Crystal record: Sn2GeSiN4 (I-4)

Sn2GeSiN4 was built from Zn2GeSiN4 (I-4) by replacing Zn by Sn.

We optimised the atoms and lattice with plane-wave r2SCAN in VASP, keeping the symmetry. For comparison we relaxed it with PBEsol (VASP) and the machine-learned potential PET-OMAD-S.

Computing times, on virtual CPUs of a shared Intel Xeon server
Method | k-points | One run
r2SCAN (VASP) | 12×12×12 | not given
r2SCAN (GPAW) | 12×12×12 | 26 min on 8 CPUs
PBEsol (VASP) | 12×12×12 | not given
LAK (VASP) | 12×12×12 | not given
PET-OMAD-S | n/a | under 1 s on 1 CPU
One run is the wall time to compute the 8-atom cell from scratch, at fixed geometry with those k-points, plus any analysis of its bands, orbitals and charges, which differs between methods.

The cell's proportions changed by 42% as it relaxed. A machine-learned potential finds that this structure, once disturbed, distorts and gains at least 207 meV per atom. The density of states is a broadened average over interpolated bands, and can be 20% or more from the value at the Fermi level itself.

Formation energy (eV/atom): r2SCAN gives −0.010, PBEsol gives −0.095, PET-OMAD-S gives −0.077
Volume per atom (Å³): r2SCAN gives 13.83, PBEsol gives 13.62, PET-OMAD-S gives 13.66
Density of states at E_F (states/eV per atom): r2SCAN gives 0.05, PBEsol gives 0.06

It has no band gap in r2SCAN, and the states at the Fermi level are mainly N p and Sn s. In GPAW, r2SCAN gives a formation energy of 0.059 eV/atom.

At 0 K, PET-OMAD-S finds it unstable, with imaginary vibration at the zone centre (down to 237i cm⁻¹).

The crystal is tetragonal (I-4). Its primitive cell in extended XYZ format, in Å:
8
Lattice="-2.708 2.708 3.7713 2.708 -2.708 3.7713 2.708 2.708 -3.7713" pbc="T T T"
N 1.408 -0.729 4.742
N 1.979 1.3 -0.971
N 1.3 3.437 0.971
N 0.729 1.408 2.8
Si 0 2.708 1.886
Sn 0 0 0
Sn 2.708 0 1.886
Ge 0 0 3.771